Relaxed structures: LaLuGeI2

A second layer was laid on a sheet of LaLuGeI2, in different stackings. The atoms and the in-plane lattice relaxed, and the threefold axis kept the layers from sliding.

A sheet of LaLuGeI2, relaxed in PBE+D3(BJ) (VASP):
5
Lattice="4.2752 0 0 -2.1376 3.7025 0 0 0 20.2693" pbc="T T F"
I 2.138 1.234 6.492
La 0 2.468 8.648
Ge 0 0 10.352
Lu 2.138 1.234 11.815
I 0 2.468 13.725

A sheet of LaLuGeI2, two layers, parallel, I over I, relaxed in PBE+D3(BJ) (VASP):
10
Lattice="4.2725 0 0 -2.1363 3.7001 0 0 0 31.0057" pbc="T T F"
I 2.136 1.233 6.257
La 0 2.467 8.414
Ge 0 0 10.118
Lu 2.136 1.233 11.581
I 0 2.467 13.485
I 0 2.467 17.521
La 0 0 19.672
Ge 2.136 1.233 21.374
Lu 0 2.467 22.839
I 0 0 24.749

A sheet of LaLuGeI2, two layers, parallel, I over Lu, relaxed in PBE+D3(BJ) (VASP):
10
Lattice="4.274 0 0 -2.137 3.7014 0 0 0 30.3057" pbc="T T F"
I 2.137 1.234 6.247
La 0 2.468 8.403
Ge 0 0 10.106
Lu 2.137 1.234 11.568
I 0 2.468 13.468
I 2.137 1.234 16.837
La 0 2.468 18.984
Ge 0 0 20.686
Lu 2.137 1.234 22.15
I 0 2.468 24.059

A sheet of LaLuGeI2, two layers, turned 180°, I over Ge, relaxed in PBE+D3(BJ) (VASP):
10
Lattice="4.2738 0 0 -2.1369 3.7012 0 0 0 30.3057" pbc="T T F"
I 2.137 1.234 6.26
La 0 2.467 8.416
Ge 0 0 10.12
Lu 2.137 1.234 11.581
I 0 2.467 13.481
I 0 0 16.824
La 0 2.467 18.971
Ge 2.137 1.234 20.673
Lu 0 0 22.137
I 0 2.467 24.047

A sheet of LaLuGeI2, two layers, turned 180°, I over Lu, relaxed in PBE+D3(BJ) (VASP):
10
Lattice="4.2736 0 0 -2.1368 3.701 0 0 0 30.3057" pbc="T T F"
I 2.137 1.234 6.258
La 0 2.467 8.414
Ge 0 0 10.118
Lu 2.137 1.234 11.58
I 0 2.467 13.48
I 2.137 1.234 16.826
La 0 0 18.973
Ge 0 2.467 20.675
Lu 2.137 1.234 22.139
I 0 0 24.049
